Relaxed structures: PSF3

In PSF3 at 8 GPa, every S atom was replaced by Se or Te. Each began in the structure of PSF3, and the atoms and the lattice relaxed at 8 GPa within its symmetry.

PSF3 (Pmn21), at 8 GPa, relaxed in rev-vdW-DF2 (VASP):
{"group": "Pmn2_1", "cell": {"a": 5.716, "b": 5.479, "c": 4.302}, "sites": [["F", "2a", 0, 0.7206, 0.3486], ["F", "4b", 0.2067, 0.6323, 0.8879], ["P", "2a", 0, 0.7949, 0], ["S", "2a", 0, 0.1233, 0.8902]]}

PSeF3 (Pmn21), at 8 GPa, relaxed in HSE06+D3 (VASP):
{"group": "Pmn2_1", "cell": {"a": 6.003, "b": 5.636, "c": 4.313}, "sites": [["F", "2a", 0, 0.7042, 0.3433], ["F", "4b", 0.1941, 0.6275, 0.8884], ["P", "2a", 0, 0.7817, 0.0028], ["Se", "2a", 0, 0.1245, 0.8918]]}

PSeF3 (Pmn21), at 8 GPa, relaxed in rev-vdW-DF2 (VASP):
{"group": "Pmn2_1", "cell": {"a": 5.948, "b": 5.626, "c": 4.286}, "sites": [["F", "2a", 0, 0.7043, 0.3508], ["F", "4b", 0.1983, 0.6256, 0.8871], ["P", "2a", 0, 0.7854, 0.0028], ["Se", "2a", 0, 0.1318, 0.8869]]}

PSeF3 (Pmn21), at 8 GPa, relaxed in r2SCAN+D3(BJ) (VASP):
{"group": "Pmn2_1", "cell": {"a": 5.969, "b": 5.589, "c": 4.25}, "sites": [["F", "2a", 0, 0.7009, 0.3489], ["F", "4b", 0.1957, 0.6244, 0.8862], ["P", "2a", 0, 0.7809, 0.0027], ["Se", "2a", 0, 0.1269, 0.8908]]}

PTeF3 (Pmn21), at 8 GPa, relaxed in HSE06+D3 (VASP):
{"group": "Pmn2_1", "cell": {"a": 6.343, "b": 5.917, "c": 4.291}, "sites": [["F", "2a", 0, 0.6799, 0.346], ["F", "4b", 0.1834, 0.6167, 0.8873], ["P", "2a", 0, 0.7648, 0.0068], ["Te", "2a", 0, 0.129, 0.8874]]}

PTeF3 (Pmn21), at 8 GPa, relaxed in rev-vdW-DF2 (VASP):
{"group": "Pmn2_1", "cell": {"a": 6.277, "b": 5.905, "c": 4.267}, "sites": [["F", "2a", 0, 0.6789, 0.3536], ["F", "4b", 0.1877, 0.6144, 0.8862], ["P", "2a", 0, 0.7685, 0.0074], ["Te", "2a", 0, 0.1363, 0.8813]]}

PTeF3 (Pmn21), at 8 GPa, relaxed in r2SCAN+D3(BJ) (VASP):
{"group": "Pmn2_1", "cell": {"a": 6.324, "b": 5.869, "c": 4.241}, "sites": [["F", "2a", 0, 0.6758, 0.3504], ["F", "4b", 0.1847, 0.6137, 0.8851], ["P", "2a", 0, 0.764, 0.0066], ["Te", "2a", 0, 0.1312, 0.8875]]}
